Relaxed structures: Cd4SSeTe2

One point defect at a time was put into Cd4SSeTe2: Se vacancy; Cd vacancy (next to 4 Te); Te vacancy (site 1 of 2). The perfect cell has 32 atoms. Its lattice was held, and the atoms relaxed.

Cd4SSeTe2 (P3m1), relaxed in PBE (Quantum ESPRESSO):
{"group": "P3m1", "cell": {"a": 4.492, "c": 14.679}, "sites": [["Cd", "1b", "1/3", "2/3", 0.2568], ["Cd", "1b", "1/3", "2/3", 0.7469], ["Cd", "1c", "2/3", "1/3", 0.0176], ["Cd", "1c", "2/3", "1/3", 0.4771], ["S", "1c", "2/3", "1/3", 0.3021], ["Se", "1b", "1/3", "2/3", 0.0734], ["Te", "1b", "1/3", "2/3", 0.5524], ["Te", "1c", "2/3", "1/3", 0.8219]]}

A neutral Se vacancy in Cd4SSeTe2 (P3m1), 32-atom cell, relaxed in PBE (Quantum ESPRESSO):
31
Lattice="8.9831 0 0 -4.4916 7.7796 0 0 0 14.6794" pbc="T T T"
Te 4.492 5.2 2.278
Te 2.209 1.333 2.66
Te 6.774 1.333 2.66
Te 0 5.217 2.666
Cd 4.492 0.049 3.74
Cd 2.341 3.989 3.686
Cd 6.643 3.989 3.686
Cd 4.492 7.607 3.69
Te 2.24 3.8 6.544
Te 6.743 3.8 6.544
Te 4.492 7.666 6.537
Te 0 7.767 6.605
Cd 0 5.14 7.636
Cd 2.194 1.208 7.737
Cd 6.79 1.208 7.737
Cd 4.492 5.071 7.677
S 4.492 4.957 10.215
S 0 5.108 10.214
S 2.175 1.141 10.315
S 6.809 1.141 10.315
Cd 0 7.736 10.832
Cd 2.224 3.74 10.857
Cd 6.76 3.74 10.857
Cd 4.492 7.499 11.413
Se -2.279 4.032 13.553
Se 2.28 4.032 13.553
Se 0 7.769 13.58
Cd 4.492 5.902 13.79
Cd 0 5.13 14.499
Cd 2.676 1.656 14.589
Cd 6.307 1.656 14.589

A neutral Cd vacancy (next to 4 Te) in Cd4SSeTe2 (P3m1), 32-atom cell, relaxed in PBE (Quantum ESPRESSO):
{"group": "P3m1", "cell": {"a": 8.983, "c": 14.679}, "sites": [["Cd", "1a", 0, 0, 0.7456], ["Cd", "1b", "1/3", "2/3", 0.5189], ["Cd", "1b", "1/3", "2/3", 0.9822], ["Cd", "3d", 0, 0.5, 0.7445], ["Cd", "3d", 0.3165, 0.1582, 0.5228], ["Cd", "3d", 0.3324, 0.1662, 0.9896], ["Cd", "3d", 0.5065, 0.013, 0.2467], ["S", "1b", "1/3", "2/3", 0.6951], ["S", "3d", 0.3328, 0.1664, 0.6973], ["Se", "1a", 0, 0, 0.928], ["Se", "3d", 0.5009, 0.0018, 0.9286], ["Te", "1a", 0, 0, 0.4289], ["Te", "1b", "1/3", "2/3", 0.1795], ["Te", "3d", 0.2977, 0.1489, 0.1845], ["Te", "3d", 0.5023, 0.0046, 0.4446]]}

A neutral Te vacancy (site 1 of 2) in Cd4SSeTe2 (P3m1), 32-atom cell, relaxed in PBE (Quantum ESPRESSO):
{"group": "P3m1", "cell": {"a": 8.983, "c": 14.679}, "sites": [["Cd", "1b", "1/3", "2/3", 0.1972], ["Cd", "1b", "1/3", "2/3", 0.7535], ["Cd", "1c", "2/3", "1/3", 0.5137], ["Cd", "1c", "2/3", "1/3", 0.9801], ["Cd", "3d", 0.1626, 0.3252, 0.9829], ["Cd", "3d", 0.2065, 0.4131, 0.5211], ["Cd", "3d", 0.3345, 0.1673, 0.7368], ["Cd", "3d", 0.345, 0.1725, 0.2674], ["S", "1c", "2/3", "1/3", 0.6934], ["S", "3d", 0.1704, 0.3408, 0.697], ["Se", "1b", "1/3", "2/3", 0.9373], ["Se", "3d", 0.3339, 0.167, 0.923], ["Te", "1c", "2/3", "1/3", 0.1791], ["Te", "3d", 0.157, 0.314, 0.1808], ["Te", "3d", 0.3179, 0.159, 0.4592]]}
